Relaxed structures: CoGa2S4

The amount of In in CoGa2S4 was varied, by putting it in place of one Co atom in cells of 56 and 35 atoms. In each cell the atoms and the lattice relaxed.

CoGa2S4 (I-4), spin-polarized, relaxed in r2SCAN:
{"group": "I-4", "cell": {"a": 5.275, "c": 10.402}, "sites": [["Co", "2a", 0, 0, 0], ["Ga", "2b", 0, 0, 0.5], ["Ga", "2c", 0, 0.5, 0.25], ["S", "8g", 0.2452, 0.7454, 0.872]]}

CoGa2S4 (I-4), spin-polarized, relaxed in PBEsol:
{"group": "I-4", "cell": {"a": 5.182, "c": 10.327}, "sites": [["Co", "2a", 0, 0, 0], ["Ga", "2b", 0, 0, 0.5], ["Ga", "2c", 0, 0.5, 0.25], ["S", "8g", 0.2334, 0.7449, 0.8718]]}

CoGa2S4 (I-4), spin-polarized, relaxed in r2SCAN+rVV10:
{"group": "I-4", "cell": {"a": 5.238, "c": 10.348}, "sites": [["Co", "2a", 0, 0, 0], ["Ga", "2b", 0, 0, 0.5], ["Ga", "2c", 0, 0.5, 0.25], ["S", "8g", 0.2422, 0.7429, 0.8709]]}

CoGa2S4 (I-4), spin-polarized, relaxed in HSE06:
{"group": "I-4", "cell": {"a": 5.336, "c": 10.417}, "sites": [["Co", "2a", 0, 0, 0], ["Ga", "2b", 0, 0, 0.5], ["Ga", "2c", 0, 0.5, 0.25], ["S", "8g", 0.2446, 0.2489, 0.6285]]}

In substituting for Co in CoGa2S4 (I-4), 12.5% In, spin-polarized, relaxed in r2SCAN:
{"group": "I-4", "cell": {"a": 10.617, "c": 20.776}, "sites": [["Co", "2b", 0, 0, 0.5], ["Co", "4f", 0, 0.5, 0.0003], ["Co", "8g", 0.2495, 0.75, 0.2514], ["Ga", "2c", 0, 0.5, 0.25], ["Ga", "2d", 0, 0.5, 0.75], ["Ga", "4e", 0, 0, 0.2499], ["Ga", "8g", 0.0018, 0.2496, 0.3737], ["Ga", "8g", 0.0029, 0.2547, 0.8722], ["Ga", "8g", 0.2441, 0.245, 0.499], ["In", "2a", 0, 0, 0], ["S", "8g", 0.1206, 0.3724, 0.6863], ["S", "8g", 0.122, 0.1246, 0.5647], ["S", "8g", 0.123, 0.6266, 0.5633], ["S", "8g", 0.1231, 0.8722, 0.6871], ["S", "8g", 0.1232, 0.3746, 0.1863], ["S", "8g", 0.1233, 0.8729, 0.186], ["S", "8g", 0.1238, 0.6268, 0.0638], ["S", "8g", 0.1314, 0.1368, 0.0688]]}

In substituting for Co in CoGa2S4 (I-4), 12.5% In, spin-polarized, relaxed in PBEsol:
{"group": "I-4", "cell": {"a": 10.435, "c": 20.65}, "sites": [["Co", "2b", 0, 0, 0.5], ["Co", "4f", 0, 0.5, 0.0005], ["Co", "8g", 0.2495, 0.2495, 0.7496], ["Ga", "2c", 0, 0.5, 0.25], ["Ga", "2d", 0, 0.5, 0.75], ["Ga", "4e", 0, 0, 0.2497], ["Ga", "8g", 0.0015, 0.2494, 0.3739], ["Ga", "8g", 0.0022, 0.2555, 0.8724], ["Ga", "8g", 0.2438, 0.2447, 0.4989], ["In", "2a", 0, 0, 0], ["S", "8g", 0.1159, 0.1247, 0.5647], ["S", "8g", 0.1168, 0.6266, 0.5632], ["S", "8g", 0.1183, 0.6267, 0.0638], ["S", "8g", 0.1205, 0.3663, 0.6866], ["S", "8g", 0.1227, 0.8666, 0.6871], ["S", "8g", 0.1233, 0.8675, 0.1858], ["S", "8g", 0.124, 0.3689, 0.1867], ["S", "8g", 0.1275, 0.1409, 0.0705]]}

In substituting for Co in CoGa2S4 (I-4), 12.5% In, spin-polarized, relaxed in r2SCAN+rVV10:
{"group": "I-4", "cell": {"a": 10.541, "c": 20.672}, "sites": [["Co", "2b", 0, 0, 0.5], ["Co", "4f", 0, 0.5, 0.0005], ["Co", "8g", 0.2495, 0.7501, 0.2514], ["Ga", "2c", 0, 0.5, 0.25], ["Ga", "2d", 0, 0.5, 0.75], ["Ga", "4e", 0, 0, 0.2498], ["Ga", "8g", 0.0017, 0.2494, 0.3737], ["Ga", "8g", 0.0028, 0.2549, 0.8721], ["Ga", "8g", 0.2441, 0.245, 0.4991], ["In", "2a", 0, 0, 0], ["S", "8g", 0.1192, 0.3708, 0.6858], ["S", "8g", 0.1203, 0.1258, 0.5653], ["S", "8g", 0.1213, 0.6278, 0.5638], ["S", "8g", 0.1218, 0.8706, 0.6866], ["S", "8g", 0.122, 0.3731, 0.1858], ["S", "8g", 0.1221, 0.8714, 0.1854], ["S", "8g", 0.1224, 0.6281, 0.0643], ["S", "8g", 0.1301, 0.1381, 0.0694]]}

In substituting for Co in CoGa2S4 (I-4), 12.5% In, spin-polarized, relaxed in HSE06:
{"group": "I-4", "cell": {"a": 10.72, "c": 20.816}, "sites": [["Co", "2b", 0, 0, 0.5], ["Co", "4f", 0, 0.5, 0.0006], ["Co", "8g", 0.249, 0.7497, 0.2512], ["Ga", "2c", 0, 0.5, 0.25], ["Ga", "2d", 0, 0.5, 0.75], ["Ga", "4e", 0, 0, 0.2501], ["Ga", "8g", 0.0013, 0.2493, 0.3731], ["Ga", "8g", 0.0024, 0.2541, 0.8714], ["Ga", "8g", 0.2456, 0.2457, 0.499], ["In", "2a", 0, 0, 0], ["S", "8g", 0.1208, 0.3745, 0.6864], ["S", "8g", 0.122, 0.8747, 0.6864], ["S", "8g", 0.1221, 0.8756, 0.1857], ["S", "8g", 0.1221, 0.3768, 0.1857], ["S", "8g", 0.1254, 0.1255, 0.5646], ["S", "8g", 0.126, 0.6262, 0.5638], ["S", "8g", 0.1268, 0.6274, 0.0642], ["S", "8g", 0.1323, 0.1348, 0.0679]]}

In substituting for Co in CoGa2S4 (I-4), 20% In, spin-polarized, relaxed in r2SCAN:
{"group": "I-4", "cell": {"a": 11.915, "c": 10.382}, "sites": [["Co", "8g", 0.1004, 0.3002, 0.5051], ["Ga", "2b", 0, 0, 0.5], ["Ga", "2d", 0, 0.5, 0.75], ["Ga", "8g", 0.1019, 0.3054, 0.9959], ["Ga", "8g", 0.1026, 0.797, 0.2551], ["In", "2a", 0, 0, 0], ["S", "8g", 0.0472, 0.6473, 0.3748], ["S", "8g", 0.0482, 0.1493, 0.6279], ["S", "8g", 0.0492, 0.6527, 0.8707], ["S", "8g", 0.0574, 0.1597, 0.137], ["S", "8g", 0.2484, 0.2504, 0.3739]]}

In substituting for Co in CoGa2S4 (I-4), 20% In, spin-polarized, relaxed in PBEsol:
{"group": "I-4", "cell": {"a": 11.715, "c": 10.326}, "sites": [["Co", "8g", 0.1008, 0.3005, 0.504], ["Ga", "2b", 0, 0, 0.5], ["Ga", "2d", 0, 0.5, 0.75], ["Ga", "8g", 0.1012, 0.3058, 0.9962], ["Ga", "8g", 0.1028, 0.797, 0.2554], ["In", "2a", 0, 0, 0], ["S", "8g", 0.0423, 0.645, 0.3751], ["S", "8g", 0.0462, 0.154, 0.6274], ["S", "8g", 0.0541, 0.6548, 0.871], ["S", "8g", 0.0619, 0.1582, 0.1405], ["S", "8g", 0.2443, 0.2484, 0.3748]]}

In substituting for Co in CoGa2S4 (I-4), 20% In, spin-polarized, relaxed in r2SCAN+rVV10:
{"group": "I-4", "cell": {"a": 11.83, "c": 10.329}, "sites": [["Co", "8g", 0.1005, 0.3002, 0.5052], ["Ga", "2b", 0, 0, 0.5], ["Ga", "2d", 0, 0.5, 0.75], ["Ga", "8g", 0.1016, 0.3055, 0.9961], ["Ga", "8g", 0.1027, 0.7969, 0.2551], ["In", "2a", 0, 0, 0], ["S", "8g", 0.0463, 0.6456, 0.3737], ["S", "8g", 0.0466, 0.15, 0.629], ["S", "8g", 0.05, 0.6544, 0.8695], ["S", "8g", 0.059, 0.1592, 0.1383], ["S", "8g", 0.2477, 0.2488, 0.3731]]}
